Relaxed structures: Nb2CSi

In Nb2CSi, every Si atom was replaced by Al, Ti or Ge. Each began in the structure of Nb2CSi, and the atoms and the lattice relaxed within its symmetry.

Nb2CSi (R-3m), unstable to distortion according to a learned potential, relaxed in r2SCAN (VASP):
{"group": "R-3m", "cell": {"a": 3.206, "c": 19.13}, "sites": [["C", "3a", 0, 0, 0], ["Nb", "6c", 0, 0, 0.2721], ["Si", "3b", 0, 0, 0.5]]}

Nb2CAl (R-3m), relaxed in r2SCAN (VASP):
{"group": "R-3m", "cell": {"a": 3.115, "c": 21.134}, "sites": [["Al", "3b", 0, 0, 0.5], ["C", "3a", 0, 0, 0], ["Nb", "6c", 0, 0, 0.2755]]}

Nb2CTi (R-3m), relaxed in PBE (VASP):
{"group": "R-3m", "cell": {"a": 3.088, "c": 22.062}, "sites": [["C", "3a", 0, 0, 0], ["Nb", "6c", 0, 0, 0.2758], ["Ti", "3b", 0, 0, 0.5]]}

Nb2CGe (R-3m), relaxed in PBE (VASP):
{"group": "R-3m", "cell": {"a": 3.203, "c": 19.877}, "sites": [["C", "3a", 0, 0, 0], ["Ge", "3b", 0, 0, 0.5], ["Nb", "6c", 0, 0, 0.2747]]}

Nb2CGe (R-3m), held on the lattice of Nb2CSi, relaxed in r2SCAN (VASP):
{"group": "R-3m", "cell": {"a": 3.206, "c": 19.13}, "sites": [["C", "3a", 0, 0, 0], ["Ge", "3b", 0, 0, 0.5], ["Nb", "6c", 0, 0, 0.2732]]}

Nb2CGe (R-3m), held on the lattice of Nb2CSi, relaxed in PBE (VASP):
{"group": "R-3m", "cell": {"a": 3.178, "c": 19.563}, "sites": [["C", "3a", 0, 0, 0], ["Ge", "3b", 0, 0, 0.5], ["Nb", "6c", 0, 0, 0.2739]]}
